Relaxed structures: V2Sn2S5Se3

In V2Sn2S5Se3, one Se atom in 6 (site 2 of 3) was replaced by Cl or As. All runs used one cell of 24 atoms, in which the atoms and the lattice relaxed.

Cl substituting for Se (site 2 of 3) in V2Sn2S5Se3 (Pm), 1 in 6, spin-polarized, relaxed in r2SCAN+D3(BJ):
24
Lattice="0 -7.0929 0 -6.3615 3.5464 -0.0117 -0.0046 -3.5464 -11.6375" pbc="T T T"
Sn -2.927 -8.866 -11.508
S -1.052 -5.32 -10.386
S -0.772 -8.866 -10.306
Se -4.364 -7.1 -10.174
Se -4.364 -3.54 -10.174
Se -5.383 -1.773 -7.318
S -2.054 -7.031 -7.22
Cl -5.46 -5.32 -7.186
S -2.054 -3.608 -7.22
V -0.103 -6.947 -5.773
V -0.103 -3.693 -5.773
Sn -3.076 -1.773 -5.809
Sn -3.151 -5.32 -5.722
S -0.905 -1.773 -4.497
S -1.022 -5.32 -4.356
Se -4.4 -3.513 -4.293
Se -4.4 -0.034 -4.293
S -1.992 -3.543 -1.451
S -1.992 -0.003 -1.451
S -5.505 -1.773 -1.44
S -5.241 1.773 -1.345
Sn -3.316 -1.773 -0.228
V -0.015 -3.37 -0.104
V -0.015 -0.177 -0.104

Cl substituting for Se (site 2 of 3) in V2Sn2S5Se3 (Pm), 1 in 6, spin-polarized, relaxed in rVV10:
24
Lattice="0 -7.1798 0 -6.5329 3.5899 0.0323 0.0756 -3.5899 -11.5018" pbc="T T T"
Sn -2.902 -8.975 -11.257
S -0.963 -5.385 -10.228
S -0.677 -8.975 -10.129
Se -4.452 -7.143 -9.996
Se -4.452 -3.627 -9.996
S -1.955 -7.113 -7.184
S -1.955 -3.657 -7.184
Se -5.553 -1.795 -7.218
Cl -5.592 -5.385 -7.065
Sn -3.138 -1.795 -5.853
Sn -3.173 -5.385 -5.706
V -0.044 -7.039 -5.608
V -0.044 -3.73 -5.608
S -0.923 -1.795 -4.42
S -0.985 -5.385 -4.253
Se -4.533 -3.555 -4.171
Se -4.533 -0.035 -4.171
S -1.989 -3.616 -1.444
S -5.718 -1.795 -1.446
S -1.989 0.026 -1.444
S -5.434 1.795 -1.317
Sn -3.449 -1.795 -0.322
V -0.022 -3.367 -0.089
V -0.022 -0.223 -0.089

As substituting for Se (site 2 of 3) in V2Sn2S5Se3 (Pm), 1 in 6, spin-polarized, relaxed in r2SCAN+D3(BJ):
24
Lattice="0 -7.2003 0 -6.4872 3.6001 0.1828 0.3349 -3.6001 -11.0208" pbc="T T T"
Sn -2.544 -9 -10.678
S -0.479 -5.4 -9.677
S -0.161 -9 -9.505
Se -3.942 -7.218 -9.351
Se -3.942 -3.582 -9.351
As -6.155 -5.4 -6.945
S -2.011 -7.164 -6.833
S -2.011 -3.636 -6.833
Se -5.474 -1.8 -6.795
Sn -3.642 -5.4 -6.031
V -0.099 -6.895 -5.461
V -0.099 -3.905 -5.461
Sn -2.999 -1.8 -5.284
S -0.724 -1.8 -4.263
S -1.008 -5.4 -4.081
Se -4.381 -3.683 -4.058
Se -4.381 0.083 -4.058
S -1.892 -3.634 -1.197
S -1.892 0.033 -1.197
S -5.426 -1.8 -1.104
S -5.189 1.8 -1.145
Sn -3.166 -1.8 0.049
V -6.272 0.214 0.112
V -6.272 3.386 0.112

As substituting for Se (site 2 of 3) in V2Sn2S5Se3 (Pm), 1 in 6, spin-polarized, relaxed in rVV10:
24
Lattice="0 -7.2897 0 -6.6769 3.6448 0.2481 0.4554 -3.6448 -11.0303" pbc="T T T"
Sn -2.529 -9.112 -10.695
S -0.359 -5.467 -9.656
S -0.083 -9.112 -9.518
Se -3.991 -7.276 -9.313
Se -3.991 -3.659 -9.313
As -6.255 -5.467 -6.892
S -1.919 -7.296 -6.813
S -1.919 -3.638 -6.813
Se -5.591 -1.822 -6.723
Sn -3.625 -5.467 -6.122
V -0.028 -6.979 -5.419
V -0.028 -3.956 -5.419
Sn -3.029 -1.822 -5.162
S -0.661 -1.822 -4.195
S -0.969 -5.467 -4.054
Se -4.519 -3.782 -3.985
Se -4.519 0.137 -3.985
S -1.858 -3.676 -1.242
S -1.858 0.032 -1.242
S -5.698 -1.822 -1.079
S -5.417 1.822 -1.093
Sn -3.322 -1.822 -0.085
V -6.474 0.256 0.232
V -6.474 3.389 0.232
